Computed properties of Nb4TaC2N3 (Pm)

Nb4TaC2N3 was derived from Nb4VN5 (Amm2; itself made from NbN by substitution) by replacing V by Ta, then replacing 40% of the N by C in an ordered pattern.

Structure relaxed by PBE in the program GPAW. Relaxed separately: the machine-learned potential PET-MAD-S 1.6.

Computing times, on virtual CPUs of a shared server
Method | k-points | One run
PBE (GPAW) | 10×6×6 | 4 min on 8 CPUs
r2SCAN (VASP) | 10×6×6 | not given
PET-MAD-S 1.6 | n/a | under 1 s on 1 CPU
One run is the wall time to compute the 10-atom cell from scratch, at fixed geometry with those k-points, plus any analysis of its bands, orbitals and charges, which differs between methods.

The density of states is a broadened average over interpolated bands, and can be 20% or more from the value at the Fermi level itself. The formation energy's elemental references include diamond-cubic C.

The crystal is monoclinic, Pm (No. 6), with a = 5.184 Å, b = 2.866 Å, c = 7.915 Å, β = 109.1°. Its sites are N 1a (0.068, 0, 0.199), 1a (0.463, 0, 0.000), 1a (0.269, 0, 0.600); C 1a (0.868, 0, 0.803), 1a (0.664, 0, 0.398); Ta 1b (0.133, 1/2, 0.001); Nb 1b (0.732, 1/2, 0.199), 1b (0.534, 1/2, 0.799), 1b (0.933, 1/2, 0.600), 1b (0.335, 1/2, 0.401).

Method | Formation energy (eV/atom) | Volume per atom (Å³) | Bulk modulus (GPa) | Density of states within 0.4 eV of E_F (states/eV per atom)
PBE | −0.820 | 11.12 | n/a | 0.46
PET-MAD-S 1.6 | −1.028 | 11.14 | 262 | n/a

It has no band gap in PBE, and the states at the Fermi level are mainly Nb d.

At 0 K, PET-MAD-S 1.6 finds no imaginary vibration in a supercell of 40 atoms. Its PBE energy of mixing from Nb4TaN5 and Nb4TaC5 in the Amm2 structure is −33 meV/atom.